TaNbMo (Imma)

This crystal was modelled from ZrNbMo (Imma) by replacing Zr by Ta.

We optimised the atoms and lattice with plane-wave r2SCAN in our DFT code, keeping the symmetry. For comparison we relaxed it with PBEsol (our DFT code).

Computing times, on virtual CPUs of a shared AMD EPYC server
Method | k-points | One run
r2SCAN (our DFT code) | 9×9×9 | 75 s on 1 CPU
PBEsol (our DFT code) | 9×9×9 | 44 s on 1 CPU
OFR2 (VASP) | 9×9×9 | not given
r2SCAN+SOC (our DFT code) | 9×9×9 | 83 s on 2 CPUs
HSE06 (our DFT code) | 7×7×7 | 59 s on 4 CPUs
HSEsol (our DFT code) | 7×7×7 | 56 s on 4 CPUs
One run is the wall time to compute the 6-atom cell from scratch, at fixed geometry with those k-points, plus any analysis of its bands, orbitals and charges, which differs between methods.

The plasma energy is the unscreened one, from the bands' slopes on the Fermi surface, which was sampled on a fine grid of its own, and not on the k-mesh. It is not the plasmon's energy, which is shifted by transitions between bands. Among metals that have been measured, Drude fits to optical data mostly come within 10% of such values for simple and noble metals. They are up to about 40% lower for transition metals and their compounds, and lower still for strongly correlated ones. The mean over directions is a root mean square. Spin-orbit coupling can matter with Ta: in tests on metals with 5d elements, it lowered the plasma energy by 5% typically and 17% at most. The resistivity is only the part that phonons cause in a perfect, ordered crystal, by the Boltzmann equation with harmonic phonons and no thermal expansion. In tests, half of 74 compounds measured 1.1 to 2 times r2SCAN's value, or 1.2 to 2.1 times PBEsol's, in part from their defects. A quarter measured more, carbides often several times as much, and a few about a third less than was computed. Spin-orbit coupling is left out, and can matter with Ta: in tests with Ta, W, Re, Ir and Pt, leaving it out put the resistivity 4 to 36% low. The mean over directions is the inverse of the mean conductivity, and is near a polycrystal's value.

Formation energy (eV/atom): r2SCAN gives 0.017, PBEsol gives 0.041
Volume per atom (Å³): r2SCAN gives 17.75, PBEsol gives 17.39
Resistivity from phonons at 300 K (mean over directions), in μΩ cm: r2SCAN gives 16.9, PBEsol gives 17.4
Drude plasma energy (mean over directions), in eV: r2SCAN gives 4.60, PBEsol gives 4.54

It has no band gap in r2SCAN, and the states at the Fermi level are mainly Mo d, Ta d and Nb d. It has none in HSE06 or HSEsol either.

At 0 K, r2SCAN finds no imaginary vibration in a supercell of 48 atoms.

The crystal is orthorhombic (Imma). Its primitive cell in POSCAR format:
TaNbMo
1.0
-2.628 2.7053 3.7451
2.628 -2.7053 3.7451
2.628 2.7053 -3.7451
Ta Nb Mo
2 2 2
Direct
0.3733 0.6233 0.75
0.6267 0.3767 0.25
0.5 0 0.5
0 0 0
0 0.5 0
0 0 0.5